Relaxed structures from a DFT study of Ba on Ge's site in GeSi (F-43m)

They can include metastable forms and reference structures, such as a clean host or a free molecule. Learned potentials proposed many of the starting structures, and made any amorphous part.

A periodic cell (BaGe26Si27, charge -2), relaxed in r2SCAN:
54
Lattice="-8.3202 0 8.3202 0 8.3202 8.3202 -8.3202 8.3202 0" pbc="T T T"
Ge -5.467 5.511 0.053
Ge -2.731 0.113 2.744
Ge -5.52 2.802 2.8
Ge -8.267 5.516 2.853
Si -6.921 7.042 4.119
Si -9.677 9.806 4.119
Si -4.163 4.259 4.159
Ge -2.806 2.803 5.516
Ge -0.052 5.49 5.461
Ge -11.108 5.607 5.534
Ge -5.55 5.65 5.547
Ge -8.338 8.38 5.529
Ge -5.587 0.118 5.595
Ge -8.373 2.826 5.602
Si -6.923 4.235 6.925
Si -9.715 6.987 6.926
Si -4.118 7.032 6.924
Si -6.913 9.744 6.92
Si -9.728 12.475 6.911
Si -12.521 9.807 6.965
Ge -11.037 2.82 8.267
Ge -2.854 5.493 8.266
Ge -8.316 5.609 8.325
Ge -11.112 8.38 8.303
Ge -5.522 8.375 8.343
Ge -8.317 11.111 8.323
Ba -8.33 15.443 8.303
Ge -5.611 2.813 8.374
Si -15.481 9.695 9.479
Si -9.716 4.233 9.717
Si -12.521 7.039 9.719
Si -6.914 6.98 9.726
Si -9.72 9.743 9.728
Si -4.116 9.8 9.683
Si -12.517 12.502 9.722
Si -6.913 12.491 9.727
Si -10.498 14.511 10.493
Ge -8.269 2.812 11.03
Ge -13.957 8.5 11.002
Ge -11.094 5.648 11.091
Ge -8.297 8.374 11.118
Ge -11.113 11.118 11.118
Ge -13.837 13.919 11.121
Si -15.237 12.501 12.439
Si -9.716 7.031 12.521
Si -12.477 9.691 12.482
Si -6.96 9.803 12.524
Si -9.723 12.517 12.511
Si -12.481 15.373 12.492
Ge -13.843 11.117 13.845
Ge -11.001 8.494 13.958
Si -14.466 14.507 14.457
Si -12.448 12.512 15.238
Si -9.488 9.71 15.471

A periodic cell (BaGe26Si27), relaxed in r2SCAN:
54
Lattice="-8.3202 0 8.3202 0 8.3202 8.3202 -8.3202 8.3202 0" pbc="T T T"
Ge -2.734 0.276 2.713
Ge -5.551 2.878 2.75
Ge -8.366 5.465 2.947
Si -4.159 4.272 4.138
Si -6.951 7.019 4.124
Si -9.654 9.853 4.169
Ge -5.331 0.054 5.317
Ge -2.772 2.881 5.533
Ge -5.551 5.635 5.531
Ge -8.343 8.367 5.531
Ge -8.271 2.698 5.629
Ge -11.051 5.495 5.573
Si -6.91 4.207 6.899
Si -9.707 6.963 6.919
Si -4.138 7.017 6.929
Si -12.449 9.748 6.886
Si -6.943 9.749 6.923
Si -9.7 12.554 6.956
Ge -5.651 2.683 8.258
Ge -11.018 2.823 8.277
Ge -2.971 5.453 8.35
Ge -13.806 5.556 8.296
Ge -8.311 5.574 8.297
Ge -11.096 8.351 8.295
Ge -5.548 8.366 8.317
Ge -8.336 11.12 8.319
Ba -8.534 15.419 8.482
Si -15.513 9.658 9.472
Si -4.19 9.848 9.634
Si -9.726 4.25 9.712
Si -12.522 7.031 9.702
Si -6.929 6.963 9.69
Si -9.721 9.733 9.707
Si -12.61 12.319 9.677
Si -6.975 12.555 9.685
Si -10.521 14.695 10.503
Ge -8.291 2.82 10.999
Ge -5.58 5.494 11.032
Ge -13.986 8.463 10.988
Ge -11.097 5.664 11.083
Ge -8.306 8.351 11.08
Ge -11.131 11.058 11.121
Si -12.266 15.105 12.253
Si -6.9 9.747 12.436
Si -15.256 12.46 12.447
Si -9.713 7.032 12.506
Si -12.496 9.645 12.485
Si -9.69 12.332 12.591
Ge -8.306 5.554 13.786
Ge -13.86 11.088 13.838
Ge -10.998 8.466 13.971
Si -14.83 15.13 14.816
Si -12.474 12.459 15.241
Si -9.488 9.676 15.492

A periodic cell (BaGe26Si27, charge -1, atomic moments summing to 0.4 μB), relaxed in r2SCAN:
54
Lattice="-8.3202 0 8.3202 0 8.3202 8.3202 -8.3202 8.3202 0" pbc="T T T"
Ge -2.76 0.146 2.763
Ge -5.53 2.827 2.79
Ge -8.283 5.504 2.882
Si -6.921 7.04 4.127
Si -9.676 9.806 4.146
Si -4.16 4.26 4.16
Ge -2.791 2.828 5.53
Ge -11.096 5.58 5.544
Ge -5.544 5.648 5.546
Ge -8.334 8.375 5.537
Ge -5.569 0.149 5.571
Ge -8.35 2.808 5.62
Si -6.92 4.24 6.923
Si -9.713 6.984 6.927
Si -4.123 7.035 6.928
Si -6.919 9.75 6.922
Si -9.712 12.508 6.929
Si -12.495 9.808 6.966
Ge -11.018 2.804 8.291
Ge -2.882 5.49 8.293
Ge -8.319 5.605 8.323
Ge -11.105 8.375 8.306
Ge -5.535 8.373 8.335
Ge -8.319 11.118 8.321
Ba -8.326 15.435 8.303
Ge -5.627 2.797 8.353
Ge -13.76 5.501 8.352
Si -15.485 9.684 9.474
Si -9.718 4.239 9.721
Si -12.516 7.038 9.716
Si -6.921 6.981 9.719
Si -9.718 9.749 9.721
Si -4.147 9.804 9.678
Si -12.536 12.459 9.717
Si -6.928 12.513 9.711
Si -10.421 14.643 10.428
Ge -8.29 2.795 11.013
Ge -13.961 8.492 10.998
Ge -11.096 5.648 11.095
Ge -5.537 5.575 11.103
Ge -8.305 8.373 11.105
Ge -11.115 11.106 11.119
Si -15.244 12.459 12.422
Si -9.714 7.035 12.515
Si -12.476 9.682 12.485
Si -6.964 9.806 12.495
Si -9.715 12.473 12.529
Si -12.486 15.315 12.489
Ge -8.349 5.489 13.754
Ge -13.842 11.108 13.845
Ge -10.994 8.488 13.967
Si -14.527 14.628 14.521
Si -12.427 12.468 15.246
Si -9.479 9.701 15.482

A periodic cell (BaGe26Si27, charge -1, atomic moments summing to 0.4 μB), relaxed in r2SCAN:
54
Lattice="-8.3202 0 8.3202 0 8.3202 8.3202 -8.3202 8.3202 0" pbc="T T T"
Ge -2.648 0.184 2.655
Ge -5.514 2.822 2.75
Ge -8.33 5.421 2.912
Si -4.139 4.242 4.13
Si -6.937 6.986 4.104
Si -9.636 9.81 4.127
Ge -5.316 0.028 5.322
Ge -2.752 2.83 5.505
Ge -5.535 5.611 5.521
Ge -8.324 8.345 5.513
Ge -8.278 2.69 5.622
Si -6.897 4.189 6.896
Si -9.697 6.948 6.909
Si -4.115 6.989 6.918
Si -12.46 9.748 6.882
Si -6.912 9.719 6.907
Si -9.68 12.504 6.92
Ge -5.615 2.701 8.285
Ge -11.012 2.803 8.261
Ge -2.907 5.426 8.303
Ge -13.789 5.524 8.301
Ge -8.295 5.564 8.291
Ge -11.09 8.346 8.279
Ge -5.518 8.343 8.317
Ge -8.311 11.086 8.303
Ba -8.498 15.439 8.506
Si -15.488 9.67 9.469
Si -4.131 9.799 9.639
Si -9.71 4.226 9.7
Si -6.909 6.945 9.693
Si -12.511 7.016 9.69
Si -9.706 9.713 9.702
Si -12.57 12.356 9.685
Si -6.935 12.499 9.684
Si -10.544 14.529 10.522
Ge -8.267 2.81 11.005
Ge -13.972 8.451 10.981
Ge -11.085 5.643 11.069
Ge -8.282 8.344 11.082
Ge -11.115 11.05 11.114
Ge -13.869 13.83 11.063
Si -12.25 15.156 12.254
Si -15.25 12.462 12.433
Si -9.703 7.016 12.493
Si -12.489 9.639 12.478
Si -6.883 9.736 12.462
Si -9.684 12.339 12.583
Ge -8.308 5.529 13.772
Ge -13.845 11.092 13.832
Ge -11.06 13.824 13.874
Ge -10.992 8.452 13.959
Si -14.784 15.013 14.772
Si -12.446 12.456 15.244
Si -9.478 9.659 15.487

A periodic cell (BaGe63Si64, charge -2), relaxed in r2SCAN:
128
Lattice="-11.0936 0 11.0936 0 11.0936 11.0936 -11.0936 11.0936 0" pbc="T T T"
Ge -8.242 8.253 0.054
Ge -2.742 0.08 2.746
Ge -5.54 2.773 2.774
Ge -8.3 5.53 2.792
Ge -11.035 8.254 2.85
Si -9.683 9.757 4.14
Si -12.447 12.529 4.141
Si -4.155 4.175 4.157
Si -6.931 6.954 4.161
Ge -2.773 2.772 5.541
Ge -5.546 5.557 5.547
Ge -13.873 8.339 5.537
Ge -8.327 8.341 5.539
Ge -11.101 11.103 5.535
Ge -8.318 2.774 5.554
Si -6.935 4.175 6.938
Si -9.712 6.945 6.923
Si -4.16 6.953 6.933
Si -12.487 9.719 6.93
Si -6.929 9.718 6.93
Si -15.267 12.485 6.92
Si -9.705 12.488 6.921
Si -12.48 15.253 6.918
Ge -0.053 8.246 8.242
Ge -5.55 2.773 8.321
Ge -2.792 5.529 8.301
Ge -13.872 5.565 8.314
Ge -8.319 5.572 8.322
Ge -16.649 8.338 8.312
Ge -11.093 8.333 8.315
Ge -5.538 8.341 8.328
Ge -13.87 11.11 8.315
Ge -8.316 11.105 8.318
Ge -11.094 13.867 8.315
Ge -8.348 0.082 8.352
Ge -11.135 2.786 8.357
Si -9.7 4.175 9.703
Si -12.48 6.949 9.706
Si -6.92 6.945 9.714
Si -15.256 9.719 9.698
Si -9.701 9.717 9.704
Si -4.138 9.754 9.686
Si -18.044 12.529 9.739
Si -12.481 12.489 9.705
Si -6.92 12.486 9.707
Si -9.698 15.248 9.7
Si -15.267 15.254 9.708
Si -12.498 17.986 9.687
Ge -2.848 8.248 11.039
Ge -13.83 2.784 11.052
Ge -8.357 2.782 11.138
Ge -11.093 5.558 11.094
Ge -13.872 8.333 11.093
Ge -8.312 8.332 11.096
Ge -16.65 11.103 11.085
Ge -11.092 11.098 11.094
Ge -5.534 11.101 11.103
Ge -13.871 13.867 11.093
Ge -8.314 13.866 11.096
Ge -16.659 16.617 11.109
Ge -11.092 16.625 11.094
Ba -11.095 21.022 11.088
Si -20.941 12.451 12.337
Si -12.483 4.174 12.485
Si -15.262 6.945 12.474
Si -9.705 6.948 12.482
Si -12.482 9.717 12.485
Si -6.927 9.716 12.49
Si -18.046 9.756 12.502
Si -15.264 12.487 12.481
Si -9.703 12.486 12.484
Si -4.141 12.526 12.451
Si -12.486 15.248 12.488
Si -18.05 15.255 12.482
Si -6.918 15.254 12.479
Si -15.277 18.009 12.488
Si -9.687 17.989 12.497
Si -13.263 20.012 13.266
Ge -11.048 2.782 13.828
Ge -19.465 11.201 13.813
Ge -13.864 5.571 13.867
Ge -8.312 5.566 13.874
Ge -16.646 8.341 13.859
Ge -11.091 8.332 13.874
Ge -13.868 11.105 13.87
Ge -8.311 11.108 13.875
Ge -16.652 13.871 13.871
Ge -11.09 13.867 13.874
Ge -13.87 16.633 13.873
Ge -16.625 19.43 13.877
Si -18.032 12.472 15.247
Si -20.798 15.255 15.229
Si -15.219 20.852 15.223
Si -12.472 6.944 15.266
Si -15.255 9.718 15.258
Si -9.696 9.717 15.259
Si -12.479 12.486 15.266
Si -6.918 12.486 15.27
Si -15.256 15.25 15.258
Si -9.705 15.255 15.269
Si -12.488 18.016 15.276
Si -18.024 18.058 15.255
Ge -13.858 8.34 16.649
Ge -16.638 11.111 16.641
Ge -19.408 13.871 16.626
Ge -22.172 16.616 16.622
Ge -16.639 16.654 16.641
Ge -16.639 22.174 16.644
Ge -11.083 11.101 16.653
Ge -13.868 13.871 16.655
Ge -11.107 16.622 16.656
Ge -19.403 19.429 16.653
Si -12.5 9.754 18.048
Si -15.243 12.472 18.037
Si -9.737 12.527 18.046
Si -18.021 15.25 18.023
Si -12.479 15.257 18.049
Si -20.79 18.008 18
Si -15.254 18.058 18.026
Si -18.062 20.851 18.063
Ge -16.625 13.871 19.411
Ge -19.406 16.632 19.409
Ge -13.81 11.2 19.47
Si -20.013 20.012 20.011
Si -15.231 15.256 20.801
Si -18.001 18.012 20.793
Si -12.338 12.459 20.942
Ge -16.621 16.621 22.174

A periodic cell (BaGe63Si64), relaxed in r2SCAN:
128
Lattice="-11.0936 0 11.0936 0 11.0936 11.0936 -11.0936 11.0936 0" pbc="T T T"
Ge -2.787 0.195 2.787
Ge -5.565 2.784 2.79
Ge -8.325 5.564 2.784
Ge -5.558 8.327 2.769
Ge -11.107 8.241 2.908
Si -4.163 4.175 4.162
Si -6.938 6.952 4.169
Si -9.701 9.75 4.156
Si -12.431 12.556 4.191
Ge -8.309 2.776 5.54
Ge -8.337 8.328 5.548
Ge -8.322 13.857 5.538
Ge -11.108 16.594 5.518
Ge -2.791 2.784 5.564
Ge -5.551 5.552 5.552
Ge -13.858 8.301 5.563
Ge -2.769 8.327 5.557
Ge -11.105 11.095 5.559
Ge -5.553 11.095 5.553
Si -6.939 4.171 6.94
Si -9.714 6.929 6.935
Si -4.168 6.952 6.938
Si -12.486 9.706 6.946
Si -6.939 9.711 6.938
Si -15.271 12.46 6.919
Si -9.71 12.485 6.936
Si -12.491 15.259 6.948
Ge -8.28 0.165 8.282
Ge -5.537 2.778 8.309
Ge -8.327 5.552 8.327
Ge -2.783 5.564 8.328
Ge -16.645 8.308 8.337
Ge -11.097 8.313 8.325
Ge -5.549 8.328 8.336
Ge -13.876 11.095 8.322
Ge -8.327 11.094 8.326
Ge -11.104 13.862 8.324
Ge -5.539 13.856 8.323
Ge -8.32 16.609 8.319
Ge -11.134 2.764 8.375
Si -9.708 4.162 9.709
Si -12.485 6.931 9.711
Si -6.935 6.93 9.714
Si -15.255 9.706 9.71
Si -9.709 9.704 9.709
Si -4.157 9.75 9.699
Si -12.485 12.476 9.713
Si -6.939 12.485 9.709
Si -9.71 15.24 9.71
Si -15.251 15.25 9.707
Si -12.474 18.031 9.731
Si -18.005 12.542 9.757
Ge -13.831 2.782 11.054
Ge -8.373 2.764 11.136
Ge -11.097 5.545 11.097
Ge -2.906 8.243 11.106
Ge -19.314 8.251 11.104
Ge -13.87 8.316 11.098
Ge -8.324 8.314 11.097
Ge -16.64 11.092 11.093
Ge -11.097 11.087 11.097
Ge -5.56 11.095 11.103
Ge -13.873 13.858 11.097
Ge -8.325 13.861 11.105
Ge -16.691 16.573 11.086
Ge -11.101 16.619 11.101
Ge -5.518 16.595 11.107
Ba -11.146 21.013 11.147
Si -20.94 12.438 12.357
Si -4.193 12.554 12.431
Si -12.487 4.167 12.487
Si -15.262 6.935 12.483
Si -9.711 6.932 12.484
Si -18.043 9.75 12.501
Si -12.486 9.706 12.486
Si -6.944 9.706 12.485
Si -15.262 12.481 12.49
Si -9.713 12.475 12.486
Si -18.063 15.225 12.489
Si -12.493 15.243 12.492
Si -6.947 15.259 12.489
Si -15.335 17.932 12.486
Si -9.732 18.027 12.477
Si -13.209 20.243 13.21
Ge -11.052 2.782 13.83
Ge -19.475 11.182 13.818
Ge -8.32 5.549 13.871
Ge -13.869 5.556 13.869
Ge -11.098 8.316 13.87
Ge -5.56 8.301 13.857
Ge -13.872 11.09 13.872
Ge -8.32 11.094 13.876
Ge -16.661 13.852 13.877
Ge -11.096 13.859 13.873
Ge -13.885 16.611 13.884
Si -20.796 15.244 15.237
Si -15.184 20.771 15.185
Si -12.483 6.936 15.261
Si -15.262 9.709 15.261
Si -9.71 9.706 15.254
Si -18.039 12.454 15.255
Si -12.49 12.481 15.261
Si -6.92 12.459 15.271
Si -15.268 15.229 15.269
Si -9.706 15.25 15.252
Si -12.488 17.932 15.336
Si -18.034 18.033 15.263
Ge -8.336 8.309 16.645
Ge -11.093 11.092 16.64
Ge -16.648 16.635 16.647
Ge -16.624 22.115 16.624
Ge -13.876 13.852 16.662
Ge -11.085 16.573 16.691
Si -12.502 9.751 18.041
Si -15.255 12.454 18.039
Si -9.757 12.54 18.006
Si -18.026 15.232 18.026
Si -20.8 17.95 17.976
Si -15.264 18.03 18.034
Si -12.487 15.224 18.063
Si -18.051 20.786 18.052
Ge -11.101 8.254 19.311
Ge -13.871 16.64 19.414
Ge -13.819 11.183 19.475
Si -20.187 20.331 20.187
Si -15.238 15.242 20.797
Si -17.979 17.951 20.799
Si -12.359 12.438 20.942

A periodic cell (BaGe63Si64, charge -1, atomic moments summing to 0.5 μB), relaxed in r2SCAN:
128
Lattice="-11.0936 0 11.0936 0 11.0936 11.0936 -11.0936 11.0936 0" pbc="T T T"
Ge -8.223 8.245 0.029
Ge -2.771 0.128 2.77
Ge -5.549 2.781 2.781
Ge -8.309 5.549 2.784
Ge -11.063 8.246 2.871
Si -9.691 9.758 4.142
Si -4.159 4.18 4.158
Si -6.933 6.957 4.16
Si -12.442 12.542 4.159
Ge -8.313 2.781 5.546
Ge -2.782 2.781 5.548
Ge -5.547 5.561 5.547
Ge -13.865 8.325 5.541
Ge -8.33 8.34 5.538
Ge -11.102 11.104 5.541
Ge -11.095 16.601 5.513
Si -6.936 4.18 6.936
Si -9.711 6.947 6.926
Si -4.161 6.957 6.932
Si -12.486 9.717 6.931
Si -6.931 9.718 6.93
Si -15.269 12.479 6.918
Si -9.706 12.488 6.925
Si -12.484 15.256 6.929
Ge -0.028 8.241 8.219
Ge -8.328 0.128 8.329
Ge -5.546 2.781 8.313
Ge -2.785 5.549 8.309
Ge -13.871 5.563 8.316
Ge -8.32 5.572 8.321
Ge -16.646 8.323 8.322
Ge -11.095 8.331 8.316
Ge -5.538 8.341 8.328
Ge -13.874 11.106 8.314
Ge -8.318 11.103 8.318
Ge -11.097 13.866 8.317
Ge -8.314 16.626 8.314
Ge -11.134 2.786 8.363
Si -9.701 4.178 9.702
Si -12.481 6.947 9.707
Si -6.926 6.947 9.71
Si -15.257 9.717 9.701
Si -9.703 9.716 9.704
Si -4.142 9.757 9.691
Si -18.028 12.543 9.746
Si -12.482 12.484 9.705
Si -6.927 12.488 9.706
Si -9.703 15.248 9.701
Si -15.258 15.255 9.704
Si -12.483 18.008 9.703
Ge -13.825 2.785 11.053
Ge -8.364 2.782 11.136
Ge -11.094 5.558 11.094
Ge -2.872 8.243 11.064
Ge -13.871 8.331 11.092
Ge -8.316 8.33 11.096
Ge -16.646 11.103 11.085
Ge -11.094 11.095 11.094
Ge -5.542 11.103 11.101
Ge -13.87 13.866 11.091
Ge -8.318 13.866 11.097
Ge -16.674 16.602 11.092
Ge -11.094 16.625 11.093
Ge -5.515 16.605 11.095
Ba -11.094 21.019 11.082
Si -20.946 12.448 12.334
Si -4.161 12.542 12.441
Si -12.486 4.178 12.486
Si -15.261 6.946 12.477
Si -9.707 6.946 12.48
Si -12.484 9.716 12.484
Si -6.93 9.716 12.486
Si -18.045 9.757 12.496
Si -15.262 12.488 12.481
Si -9.705 12.483 12.482
Si -18.054 15.248 12.485
Si -12.486 15.248 12.485
Si -6.931 15.257 12.483
Si -15.305 17.973 12.482
Si -9.705 18.009 12.482
Si -13.205 20.145 13.205
Ge -11.052 2.782 13.822
Ge -19.472 11.197 13.808
Ge -13.867 5.571 13.867
Ge -8.315 5.564 13.872
Ge -16.649 8.34 13.857
Ge -11.092 8.33 13.871
Ge -5.539 8.324 13.865
Ge -13.869 11.103 13.869
Ge -8.313 11.104 13.874
Ge -16.653 13.867 13.871
Ge -11.09 13.867 13.87
Ge -13.873 16.627 13.873
Si -18.035 12.467 15.245
Si -20.796 15.247 15.226
Si -15.217 20.824 15.217
Si -12.476 6.946 15.261
Si -15.256 9.717 15.256
Si -9.701 9.716 15.257
Si -12.481 12.488 15.261
Si -6.919 12.479 15.27
Si -15.259 15.246 15.26
Si -9.704 15.257 15.257
Si -12.483 17.978 15.301
Si -18.024 18.051 15.256
Ge -13.858 8.34 16.649
Ge -8.322 8.323 16.647
Ge -16.639 11.108 16.64
Ge -11.085 11.103 16.646
Ge -19.41 13.866 16.626
Ge -16.641 16.648 16.64
Ge -16.642 22.151 16.645
Ge -13.869 13.866 16.654
Ge -11.092 16.605 16.672
Si -12.496 9.757 18.045
Si -15.244 12.467 18.037
Si -9.746 12.542 18.028
Si -18.021 15.246 18.021
Si -20.798 17.972 17.975
Si -15.257 18.05 18.023
Si -12.484 15.249 18.052
Si -18.07 20.822 18.07
Ge -16.627 13.866 19.411
Ge -13.806 11.197 19.474
Si -20.066 20.133 20.063
Si -15.229 15.249 20.796
Si -17.979 17.976 20.798
Si -12.336 12.456 20.946

A periodic cell (BaGe63Si64, charge -2), relaxed in r2SCAN:
128
Lattice="-11.0936 0 11.0936 0 11.0936 11.0936 -11.0936 11.0936 0" pbc="T T T"
Ge -8.238 8.262 0.049
Ge -2.743 0.081 2.744
Ge -5.54 2.771 2.775
Ge -8.301 5.529 2.792
Ge -11.038 8.265 2.852
Si -9.672 9.748 4.15
Si -12.447 12.521 4.142
Si -4.152 4.168 4.155
Si -6.929 6.947 4.164
Ge -2.772 2.771 5.543
Ge -5.546 5.549 5.546
Ge -13.873 8.347 5.538
Ge -8.325 8.335 5.546
Ge -11.098 11.102 5.538
Ge -8.319 2.772 5.552
Si -6.938 4.168 6.94
Si -9.71 6.934 6.929
Si -4.162 6.946 6.929
Si -12.484 9.716 6.934
Si -6.929 9.709 6.932
Si -15.268 12.48 6.918
Si -9.702 12.487 6.921
Si -12.478 15.253 6.916
Ge -0.048 8.261 8.24
Ge -8.348 0.082 8.349
Ge -5.551 2.771 8.321
Ge -2.79 5.529 8.302
Ge -13.873 5.565 8.314
Ge -8.324 5.563 8.326
Ge -16.648 8.346 8.314
Ge -11.092 8.331 8.316
Ge -5.543 8.335 8.326
Ge -13.872 11.11 8.315
Ge -8.315 11.104 8.317
Ge -11.092 13.871 8.314
Ge -11.14 2.784 8.354
Si -9.705 4.163 9.707
Si -12.479 6.944 9.707
Si -6.927 6.934 9.711
Si -15.252 9.716 9.702
Si -9.702 9.714 9.704
Si -4.148 9.746 9.676
Si -18.044 12.522 9.739
Si -12.482 12.49 9.704
Si -6.92 12.488 9.704
Si -15.27 15.254 9.708
Si -9.696 15.251 9.699
Si -12.498 17.993 9.687
Ge -2.852 8.263 11.043
Ge -11.092 5.555 11.094
Ge -13.87 8.332 11.094
Ge -8.315 8.331 11.094
Ge -16.648 11.102 11.089
Ge -11.092 11.102 11.094
Ge -5.537 11.102 11.099
Ge -19.447 13.876 11.142
Ge -13.874 13.872 11.094
Ge -8.311 13.871 11.096
Ge -16.661 16.626 11.107
Ge -11.092 16.631 11.094
Ba -11.092 21.06 11.089
Si -20.901 12.447 12.381
Si -4.141 12.522 12.449
Si -12.478 4.162 12.481
Si -15.256 6.934 12.476
Si -9.705 6.943 12.481
Si -18.036 9.746 12.511
Si -12.482 9.714 12.484
Si -6.933 9.716 12.485
Si -15.264 12.487 12.485
Si -9.702 12.489 12.485
Si -18.045 15.256 12.479
Si -12.487 15.252 12.489
Si -6.914 15.253 12.481
Si -15.279 18.016 12.487
Si -9.684 17.994 12.499
Si -13.265 20.016 13.269
Ge -19.442 11.189 13.837
Ge -22.138 13.876 13.835
Ge -13.86 5.562 13.862
Ge -8.312 5.565 13.875
Ge -16.641 8.334 13.86
Ge -11.092 8.331 13.872
Ge -5.537 8.346 13.874
Ge -13.87 11.103 13.872
Ge -8.313 11.11 13.874
Ge -16.65 13.881 13.873
Ge -11.092 13.872 13.875
Ge -13.869 16.648 13.871
Si -20.801 15.256 15.235
Si -15.217 20.849 15.218
Si -12.474 6.934 15.259
Si -15.255 9.708 15.256
Si -9.701 9.717 15.254
Si -18.02 12.478 15.258
Si -12.482 12.488 15.266
Si -6.916 12.48 15.27
Si -15.252 15.259 15.255
Si -9.706 15.254 15.272
Si -12.486 18.019 15.278
Si -18.026 18.057 15.254
Ge -13.859 8.334 16.643
Ge -8.313 8.346 16.649
Ge -16.638 11.103 16.642
Ge -19.407 13.88 16.629
Ge -22.173 16.625 16.618
Ge -16.639 16.661 16.641
Ge -16.639 22.164 16.64
Ge -11.088 11.102 16.651
Ge -13.87 13.881 16.653
Ge -11.107 16.628 16.662
Si -12.51 9.746 18.038
Si -15.255 12.479 18.024
Si -9.737 12.522 18.046
Si -18.024 15.258 18.026
Si -12.477 15.257 18.047
Si -20.792 18.014 17.999
Si -15.251 18.057 18.028
Si -18.061 20.848 18.062
Ge -13.835 11.188 19.446
Ge -16.627 13.881 19.41
Ge -19.409 16.646 19.411
Si -20.01 20.017 20.011
Si -15.233 15.257 20.803
Si -17.997 18.014 20.794
Si -12.38 12.452 20.902
Ge -13.834 13.878 22.141
Ge -16.617 16.626 22.176

A periodic cell (BaGe63Si64), relaxed in r2SCAN:
128
Lattice="-11.0936 0 11.0936 0 11.0936 11.0936 -11.0936 11.0936 0" pbc="T T T"
Ge -5.521 5.515 0.009
Ge -8.229 8.248 0.02
Ge -2.784 0.151 2.784
Ge -5.563 2.783 2.787
Ge -8.321 5.553 2.787
Ge -2.777 5.556 2.777
Ge -11.096 8.239 2.888
Si -4.165 4.17 4.165
Si -6.938 6.949 4.167
Si -9.704 9.736 4.16
Si -12.446 12.537 4.182
Ge -8.314 2.779 5.541
Ge -0.008 5.514 5.522
Ge -8.336 8.328 5.55
Ge -8.325 13.858 5.541
Ge -2.788 2.783 5.562
Ge -11.093 5.5 5.592
Ge -5.554 5.554 5.552
Ge -13.868 8.314 5.557
Ge -11.106 11.095 5.557
Ge -5.552 11.09 5.553
Si -6.939 4.167 6.939
Si -9.714 6.928 6.937
Si -4.168 6.948 6.937
Si -12.487 9.703 6.944
Si -6.94 9.705 6.939
Si -15.268 12.467 6.925
Si -9.711 12.479 6.936
Si -12.486 15.256 6.94
Ge -0.021 8.247 8.229
Ge -8.294 0.137 8.293
Ge -5.542 2.779 8.314
Ge -13.875 5.551 8.323
Ge -8.326 5.554 8.327
Ge -2.788 5.552 8.319
Ge -16.648 8.323 8.328
Ge -11.097 8.318 8.325
Ge -5.55 8.327 8.335
Ge -13.877 11.096 8.321
Ge -8.325 11.094 8.325
Ge -11.103 13.863 8.323
Ge -5.541 13.858 8.326
Ge -8.318 16.617 8.319
Ge -11.127 2.777 8.359
Si -9.709 4.164 9.709
Si -12.483 6.932 9.712
Si -6.937 6.928 9.715
Si -15.255 9.706 9.711
Si -9.709 9.703 9.71
Si -4.161 9.736 9.704
Si -18.015 12.53 9.747
Si -12.486 12.475 9.711
Si -6.937 12.479 9.71
Si -9.707 15.238 9.707
Si -15.258 15.25 9.711
Si -12.483 18.006 9.722
Ge -13.846 2.787 11.065
Ge -8.359 2.777 11.127
Ge -11.098 5.545 11.098
Ge -5.592 5.5 11.094
Ge -2.889 8.239 11.095
Ge -13.871 8.319 11.097
Ge -8.325 8.318 11.098
Ge -16.642 11.095 11.094
Ge -11.097 11.09 11.097
Ge -5.557 11.095 11.106
Ge -13.874 13.86 11.096
Ge -8.322 13.863 11.103
Ge -11.101 16.613 11.1
Ba -11.138 21.053 11.139
Si -20.901 12.48 12.396
Si -4.182 12.537 12.446
Si -12.488 4.165 12.488
Si -15.26 6.933 12.483
Si -9.712 6.932 12.483
Si -18.037 9.74 12.5
Si -12.485 9.704 12.485
Si -6.943 9.703 12.487
Si -15.262 12.479 12.488
Si -9.71 12.475 12.485
Si -18.053 15.235 12.489
Si -12.493 15.238 12.493
Si -6.94 15.257 12.485
Si -15.322 17.952 12.495
Si -9.723 18.007 12.482
Si -13.226 20.173 13.226
Ge -11.065 2.787 13.846
Ge -19.472 11.155 13.826
Ge -8.323 5.551 13.874
Ge -16.648 8.328 13.865
Ge -11.096 8.319 13.871
Ge -5.558 8.313 13.868
Ge -13.869 11.094 13.869
Ge -8.322 11.096 13.876
Ge -16.661 13.854 13.874
Ge -11.096 13.86 13.874
Ge -13.883 16.616 13.883
Si -20.799 15.247 15.246
Si -15.206 20.792 15.204
Si -12.482 6.932 15.26
Si -15.256 9.708 15.257
Si -9.711 9.706 15.255
Si -18.041 12.459 15.254
Si -12.488 12.479 15.262
Si -6.925 12.467 15.267
Si -15.267 15.229 15.268
Si -9.711 15.25 15.257
Si -18.035 18.032 15.263
Si -12.495 17.952 15.323
Ge -13.865 8.328 16.647
Ge -8.328 8.323 16.648
Ge -11.094 11.095 16.642
Ge -16.645 16.639 16.645
Ge -16.631 22.148 16.631
Ge -13.874 13.854 16.662
Si -12.5 9.739 18.038
Si -15.253 12.459 18.042
Si -9.748 12.53 18.015
Si -18.024 15.234 18.025
Si -20.793 17.967 17.985
Si -15.262 18.032 18.034
Si -18.049 20.809 18.049
Si -12.489 15.236 18.053
Ge -13.825 11.154 19.473
Si -20.146 20.24 20.145
Si -15.246 15.247 20.799
Si -17.984 17.967 20.793
Si -12.395 12.48 20.901
